Crystal record: CaHfPt2Sn (I-4m2)

CaHfPt2Sn was built from CaTiPt2Al (I-4m2) by replacing Al by Sn, then replacing Ti by Hf.

Structure relaxed by r2SCAN in our DFT code. Relaxed separately: the hybrid HSE06 (our DFT code), PBEsol (our DFT code) and the machine-learned potential PET-OMat-S.

Computing times, on virtual CPUs of a shared AMD EPYC server
Method | k-points | One run
r2SCAN (our DFT code) | 9×9×9 | 69 s on 1 CPU
r2SCAN (VASP) | 9×9×9 | not given
PBEsol (our DFT code) | 9×9×9 | 49 s on 1 CPU
r2SCAN+SOC (our DFT code) | 9×9×9 | 2 min on 1 CPU
HISS (our DFT code) | 7×7×7 | 94 s on 4 CPUs
HSE06 (our DFT code) | 7×7×7 | 70 s on 4 CPUs
PET-OMat-S | n/a | under 1 s on 1 CPU
One run is the wall time to compute the 5-atom cell from scratch, at fixed geometry with those k-points, plus any analysis of its bands, orbitals and charges, which differs between methods.

HSE06 tends to make a metal's bands too wide and its moments too large, so a GGA is often nearer to measurement. The density of states is a broadened average over interpolated bands, and can be 20% or more from the value at the Fermi level itself.

Formation energy (eV/atom): r2SCAN gives −0.919, HSE06 gives −0.931, PBEsol gives −0.837, PET-OMat-S gives −0.839
Volume per atom (Å³): r2SCAN gives 21.91, HSE06 gives 21.96, PBEsol gives 21.52, PET-OMat-S gives 22.39
Bulk modulus (GPa): HSE06 gives 114, PBEsol gives 118, PET-OMat-S gives 103
Density of states at E_F (states/eV per atom): r2SCAN gives 0.59, HSE06 gives 0.51, PBEsol gives 0.62
Shear modulus (GPa): PET-OMat-S gives 23
Debye temperature from elasticity (K): PET-OMat-S gives 173
Highest phonon at Γ (cm⁻¹): r2SCAN gives 187, HSE06 gives 188, PBEsol gives 189, PET-OMat-S gives 175

It has no band gap in r2SCAN. It has none in HISS or HSE06 either.

At 0 K, r2SCAN finds no imaginary vibration at the zone centre.

The crystal is tetragonal (I-4m2). Its primitive cell in POSCAR format:
CaHfPt2Sn
1.0
0 -4.3087 0
-4.3087 0 0
2.1543 -2.1543 -5.9012
Sn Ca Hf Pt
1 1 1 2
Direct
0.75 0.75 0.5
0 0 0
0.25 0.25 0.5
0.3906 0.6094 0.2188
0.6094 0.3906 0.7812